Relaxed structures: Sm2O2S

Films of Sm2O2S with (10-11) faces were cut to different thicknesses. Each has the bulk's composition, and bare surfaces. The in-plane lattice was held at the bulk's, and all atoms relaxed.

The (10-11) surface of Sm2O2S (P-3m1), 5.9 Å film, spin-polarized, relaxed in PBEsol:
10
Lattice="3.8441 0 0 -1.9221 7.4012 0 0 0 18.2714" pbc="T T F"
Sm 0 6.339 6.794
O 0 4.361 7.517
S 1.922 1.429 7.741
O 1.922 6.299 7.803
Sm 1.922 4.039 8.673
Sm 0 0.453 9.599
S 0 3.064 10.531
O 1.922 5.595 10.468
O 1.922 0.132 10.755
Sm 0 5.555 11.477

The (10-11) surface of Sm2O2S (P-3m1), 8.9 Å film, spin-polarized, relaxed in PBEsol:
15
Lattice="3.8441 0 0 -1.9221 7.4012 0 0 0 21.2447" pbc="T T F"
Sm 0 6.309 6.753
O 0 4.368 7.591
S 1.922 1.42 7.711
O 1.922 6.279 7.741
Sm 1.922 4.085 8.733
Sm 0 0.399 9.541
O 1.922 5.664 10.433
S 0 2.995 10.622
O 1.922 0.325 10.812
Sm 0 5.591 11.704
Sm 1.922 1.905 12.511
S 1.922 4.569 13.534
O 0 7.112 13.504
O 0 1.622 13.654
Sm 1.922 7.082 14.492
